Relaxed structures: Pb5CdTe6

A uniaxial stress strained Pb5CdTe6 along [100]. Positive strain is tensile. Indices refer to the conventional cell of the ordered crystal (C2/m). On the cubic axes of the simpler crystal in which Cd and Pb aren't told apart, [100] is of the type <211>. The atoms and the rest of the lattice relaxed, so that the only stress is the imposed one.

Pb5CdTe6 (C2/m), unstable to distortion according to a learned potential, relaxed in PBEsol (VASP):
{"group": "C2/m", "cell": {"a": 7.793, "b": 13.512, "c": 7.818, "beta": 109.52}, "sites": [["Cd", "2c", 0, 0, 0.5], ["Pb", "2b", 0, 0.5, 0], ["Pb", "4g", 0, 0.1709, 0], ["Pb", "4h", 0, 0.335, 0.5], ["Te", "4i", 0.2369, 0, 0.2541], ["Te", "8j", 0.2392, 0.1597, 0.74]]}

Pb5CdTe6 (C2/m), -2% uniaxial strain along [100], relaxed in PBEsol (VASP):
{"group": "C2/m", "cell": {"a": 7.641, "b": 13.582, "c": 7.887, "beta": 109.63}, "sites": [["Cd", "2c", 0, 0, 0.5], ["Pb", "2b", 0, 0.5, 0], ["Pb", "4g", 0, 0.1711, 0], ["Pb", "4h", 0, 0.3351, 0.5], ["Te", "4i", 0.2363, 0, 0.2544], ["Te", "8j", 0.2394, 0.1598, 0.7402]]}

Pb5CdTe6 (C2/m), -1% uniaxial strain along [100], relaxed in PBEsol (VASP):
{"group": "C2/m", "cell": {"a": 7.718, "b": 13.545, "c": 7.851, "beta": 109.56}, "sites": [["Cd", "2c", 0, 0, 0.5], ["Pb", "2b", 0, 0.5, 0], ["Pb", "4g", 0, 0.171, 0], ["Pb", "4h", 0, 0.335, 0.5], ["Te", "4i", 0.2366, 0, 0.2542], ["Te", "8j", 0.2393, 0.1598, 0.7401]]}

Pb5CdTe6 (C2/m), +1% uniaxial strain along [100], relaxed in PBEsol (VASP):
{"group": "C2/m", "cell": {"a": 7.875, "b": 13.477, "c": 7.782, "beta": 109.49}, "sites": [["Cd", "2c", 0, 0, 0.5], ["Pb", "2b", 0, 0.5, 0], ["Pb", "4g", 0, 0.1706, 0], ["Pb", "4h", 0, 0.3349, 0.5], ["Te", "4i", 0.2372, 0, 0.254], ["Te", "8j", 0.2391, 0.1596, 0.7399]]}

Pb5CdTe6 (C2/m), +2% uniaxial strain along [100], relaxed in PBEsol (VASP):
{"group": "C2/m", "cell": {"a": 7.953, "b": 13.447, "c": 7.748, "beta": 109.5}, "sites": [["Cd", "2c", 0, 0, 0.5], ["Pb", "2b", 0, 0.5, 0], ["Pb", "4g", 0, 0.1705, 0], ["Pb", "4h", 0, 0.3348, 0.5], ["Te", "4i", 0.2376, 0, 0.2539], ["Te", "8j", 0.239, 0.1596, 0.7398]]}

Pb5CdTe6 (C2/m), +2% uniaxial strain along [100], other dimensions held, relaxed in PBEsol (VASP):
{"group": "C2/m", "cell": {"a": 7.952, "b": 13.514, "c": 7.833, "beta": 109.9}, "sites": [["Cd", "2c", 0, 0, 0.5], ["Pb", "2b", 0, 0.5, 0], ["Pb", "4g", 0, 0.17, 0], ["Pb", "4h", 0, 0.3347, 0.5], ["Te", "4i", 0.2381, 0, 0.253], ["Te", "8j", 0.2385, 0.1594, 0.7394]]}
